Relaxed structures: MoSeTe

Biaxial strain was applied to MoSeTe in the (0001) plane. Positive strain is tensile. The atoms and the rest of the lattice relaxed, so that the only stress is the imposed one.

MoSeTe (P-6m2), relaxed in rev-vdW-DF2 (VASP):
{"group": "P-6m2", "cell": {"a": 3.417, "c": 27.069}, "sites": [["Mo", "1a", 0, 0, 0], ["Mo", "1b", 0, 0, 0.5], ["Mo", "2i", "2/3", "1/3", 0.2492], ["Se", "2g", 0, 0, 0.1892], ["Se", "2i", "2/3", "1/3", 0.4394], ["Te", "2g", 0, 0, 0.3184], ["Te", "2i", "2/3", "1/3", 0.0687]]}

MoSeTe (P-6m2), -2% biaxial strain in the (0001) plane, relaxed in rev-vdW-DF2 (VASP):
{"group": "P-6m2", "cell": {"a": 3.349, "c": 27.342}, "sites": [["Mo", "1a", 0, 0, 0], ["Mo", "1b", 0, 0, 0.5], ["Mo", "2i", "2/3", "1/3", 0.2493], ["Se", "2g", 0, 0, 0.1889], ["Se", "2i", "2/3", "1/3", 0.4392], ["Te", "2g", 0, 0, 0.3188], ["Te", "2i", "2/3", "1/3", 0.0691]]}

MoSeTe (P-6m2), -1% biaxial strain in the (0001) plane, relaxed in rev-vdW-DF2 (VASP):
{"group": "P-6m2", "cell": {"a": 3.383, "c": 27.199}, "sites": [["Mo", "1a", 0, 0, 0], ["Mo", "1b", 0, 0, 0.5], ["Mo", "2i", "2/3", "1/3", 0.2492], ["Se", "2g", 0, 0, 0.189], ["Se", "2i", "2/3", "1/3", 0.4393], ["Te", "2g", 0, 0, 0.3185], ["Te", "2i", "2/3", "1/3", 0.0689]]}

MoSeTe (P-6m2), +1% biaxial strain in the (0001) plane, relaxed in rev-vdW-DF2 (VASP):
{"group": "P-6m2", "cell": {"a": 3.451, "c": 26.935}, "sites": [["Mo", "1a", 0, 0, 0], ["Mo", "1b", 0, 0, 0.5], ["Mo", "2i", "2/3", "1/3", 0.2492], ["Se", "2g", 0, 0, 0.1893], ["Se", "2i", "2/3", "1/3", 0.4395], ["Te", "2g", 0, 0, 0.3182], ["Te", "2i", "2/3", "1/3", 0.0686]]}

MoSeTe (P-6m2), +2% biaxial strain in the (0001) plane, relaxed in rev-vdW-DF2 (VASP):
{"group": "P-6m2", "cell": {"a": 3.486, "c": 26.784}, "sites": [["Mo", "1a", 0, 0, 0], ["Mo", "1b", 0, 0, 0.5], ["Mo", "2i", "2/3", "1/3", 0.2491], ["Se", "2g", 0, 0, 0.1893], ["Se", "2i", "2/3", "1/3", 0.4396], ["Te", "2g", 0, 0, 0.318], ["Te", "2i", "2/3", "1/3", 0.0684]]}

MoSeTe (P-6m2), +2% biaxial strain in the (0001) plane, other dimensions held, relaxed in rev-vdW-DF2 (VASP):
{"group": "P-6m2", "cell": {"a": 3.486, "c": 27.067}, "sites": [["Mo", "1a", 0, 0, 0], ["Mo", "1b", 0, 0, 0.5], ["Mo", "2i", "2/3", "1/3", 0.2492], ["Se", "2g", 0, 0, 0.1899], ["Se", "2i", "2/3", "1/3", 0.4402], ["Te", "2g", 0, 0, 0.3174], ["Te", "2i", "2/3", "1/3", 0.0678]]}
